Relaxed structures: AlBN2

In AlBN2, every B atom was replaced by Ga or In. Each began in the structure of AlBN2, and the atoms and the lattice relaxed within its symmetry.

AlBN2 (P21/m), unstable to distortion according to a learned potential, relaxed in r2SCAN+D3(BJ) (VASP):
{"group": "P2_1/m", "cell": {"a": 4.271, "b": 2.455, "c": 8.506, "beta": 97.81}, "sites": [["Al", "2e", 0.0799, 0.75, 0.7696], ["B", "2e", 0.3839, 0.25, 0.1737], ["N", "2e", 0.0479, 0.75, 0.5441], ["N", "2e", 0.4252, 0.25, 0.8209]]}

AlBN2 (P21/m), unstable to distortion according to a learned potential, relaxed in rev-vdW-DF2 (VASP):
{"group": "P2_1/m", "cell": {"a": 4.309, "b": 2.465, "c": 8.494, "beta": 98.52}, "sites": [["Al", "2e", 0.0678, 0.75, 0.7738], ["B", "2e", 0.3932, 0.25, 0.171], ["N", "2e", 0.0428, 0.75, 0.545], ["N", "2e", 0.4184, 0.25, 0.8237]]}

AlGaN2 (P21/m), unstable to distortion according to a learned potential, relaxed in r2SCAN+D3(BJ) (VASP):
{"group": "P2_1/m", "cell": {"a": 4.822, "b": 2.881, "c": 8.208, "beta": 102.29}, "sites": [["Al", "2e", 0.0956, 0.75, 0.7672], ["Ga", "2e", 0.3365, 0.25, 0.1105], ["N", "2e", 0.012, 0.75, 0.5365], ["N", "2e", 0.3319, 0.25, 0.86]]}

AlGaN2 (P21/m), unstable to distortion according to a learned potential, relaxed in rev-vdW-DF2 (VASP):
{"group": "P2_1/m", "cell": {"a": 4.862, "b": 2.906, "c": 8.283, "beta": 102.35}, "sites": [["Al", "2e", 0.0986, 0.75, 0.7671], ["Ga", "2e", 0.332, 0.25, 0.1093], ["N", "2e", 0.0122, 0.75, 0.5366], ["N", "2e", 0.3316, 0.25, 0.8606]]}

AlInN2 (P21/m), unstable to distortion according to a learned potential, relaxed in r2SCAN+D3(BJ) (VASP):
{"group": "P2_1/m", "cell": {"a": 5.273, "b": 2.958, "c": 8.382, "beta": 101.77}, "sites": [["Al", "2e", 0.1406, 0.75, 0.7576], ["In", "2e", 0.3025, 0.25, 0.116], ["N", "2e", 0.0219, 0.75, 0.5349], ["N", "2e", 0.3314, 0.25, 0.8468]]}

AlInN2 (P21/m), unstable to distortion according to a learned potential, relaxed in rev-vdW-DF2 (VASP):
{"group": "P2_1/m", "cell": {"a": 5.32, "b": 2.982, "c": 8.432, "beta": 101.26}, "sites": [["Al", "2e", 0.1495, 0.75, 0.7564], ["In", "2e", 0.2946, 0.25, 0.1138], ["N", "2e", 0.023, 0.75, 0.5349], ["N", "2e", 0.3334, 0.25, 0.8463]]}
